Relaxed structures: Sc2GeS

In Sc2GeS, every S atom was replaced by Se or Te. Each began in the structure of Sc2GeS, and the atoms and the lattice relaxed within its symmetry.

Sc2GeS (R-3m), relaxed in rev-vdW-DF2 (VASP):
{"group": "R-3m", "cell": {"a": 3.748, "c": 18.891}, "sites": [["Ge", "3a", 0, 0, 0], ["S", "3b", 0, 0, 0.5], ["Sc", "6c", 0, 0, 0.2485]]}

Sc2GeS (R-3m), relaxed in vdW-DF3-opt1 (Quantum ESPRESSO):
{"group": "R-3m", "cell": {"a": 3.726, "c": 18.707}, "sites": [["Ge", "3a", 0, 0, 0], ["S", "3b", 0, 0, 0.5], ["Sc", "6c", 0, 0, 0.2489]]}

Sc2GeS (R-3m), relaxed in SCAN (VASP):
{"group": "R-3m", "cell": {"a": 3.758, "c": 18.932}, "sites": [["Ge", "3a", 0, 0, 0], ["S", "3b", 0, 0, 0.5], ["Sc", "6c", 0, 0, 0.2499]]}

Sc2GeSe (R-3m), relaxed in rev-vdW-DF2 (VASP):
{"group": "R-3m", "cell": {"a": 3.853, "c": 19.242}, "sites": [["Ge", "3a", 0, 0, 0], ["Sc", "6c", 0, 0, 0.2534], ["Se", "3b", 0, 0, 0.5]]}

Sc2GeSe (R-3m), relaxed in vdW-DF3-opt1 (Quantum ESPRESSO):
{"group": "R-3m", "cell": {"a": 3.825, "c": 19.079}, "sites": [["Ge", "3a", 0, 0, 0], ["Sc", "6c", 0, 0, 0.2537], ["Se", "3b", 0, 0, 0.5]]}

Sc2GeSe (R-3m), relaxed in SCAN (VASP):
{"group": "R-3m", "cell": {"a": 3.864, "c": 19.304}, "sites": [["Ge", "3a", 0, 0, 0], ["Sc", "6c", 0, 0, 0.255], ["Se", "3b", 0, 0, 0.5]]}

Sc2GeTe (R-3m), relaxed in rev-vdW-DF2 (VASP):
{"group": "R-3m", "cell": {"a": 3.994, "c": 20.014}, "sites": [["Ge", "3a", 0, 0, 0], ["Sc", "6c", 0, 0, 0.2603], ["Te", "3b", 0, 0, 0.5]]}

Sc2GeTe (R-3m), relaxed in vdW-DF3-opt1 (Quantum ESPRESSO):
{"group": "R-3m", "cell": {"a": 3.967, "c": 19.868}, "sites": [["Ge", "3a", 0, 0, 0], ["Sc", "6c", 0, 0, 0.2606], ["Te", "3b", 0, 0, 0.5]]}

Sc2GeTe (R-3m), relaxed in SCAN (VASP):
{"group": "R-3m", "cell": {"a": 4.005, "c": 20.114}, "sites": [["Ge", "3a", 0, 0, 0], ["Sc", "6c", 0, 0, 0.2615], ["Te", "3b", 0, 0, 0.5]]}

Sc2GeSe (R-3m), held on the lattice of Sc2GeS, relaxed in r2SCAN (our DFT code):
{"group": "R-3m", "cell": {"a": 3.78, "c": 18.884}, "sites": [["Ge", "3a", 0, 0, 0], ["Sc", "6c", 0, 0, 0.2536], ["Se", "3b", 0, 0, 0.5]]}

Sc2GeSe (R-3m), held on the lattice of Sc2GeS, relaxed in PBEsol (our DFT code):
{"group": "R-3m", "cell": {"a": 3.712, "c": 18.753}, "sites": [["Ge", "3a", 0, 0, 0], ["Sc", "6c", 0, 0, 0.2522], ["Se", "3b", 0, 0, 0.5]]}

Sc2GeSe (R-3m), held on the lattice of Sc2GeS, relaxed in rev-vdW-DF2 (VASP):
{"group": "R-3m", "cell": {"a": 3.748, "c": 18.891}, "sites": [["Ge", "3a", 0, 0, 0], ["Sc", "6c", 0, 0, 0.2525], ["Se", "3b", 0, 0, 0.5]]}

Sc2GeSe (R-3m), held on the lattice of Sc2GeS, relaxed in vdW-DF3-opt1 (Quantum ESPRESSO):
{"group": "R-3m", "cell": {"a": 3.726, "c": 18.711}, "sites": [["Ge", "3a", 0, 0, 0], ["Sc", "6c", 0, 0, 0.2528], ["Se", "3b", 0, 0, 0.5]]}

Sc2GeSe (R-3m), held on the lattice of Sc2GeS, relaxed in SCAN (VASP):
{"group": "R-3m", "cell": {"a": 3.755, "c": 18.955}, "sites": [["Ge", "3a", 0, 0, 0], ["Sc", "6c", 0, 0, 0.2536], ["Se", "3b", 0, 0, 0.5]]}
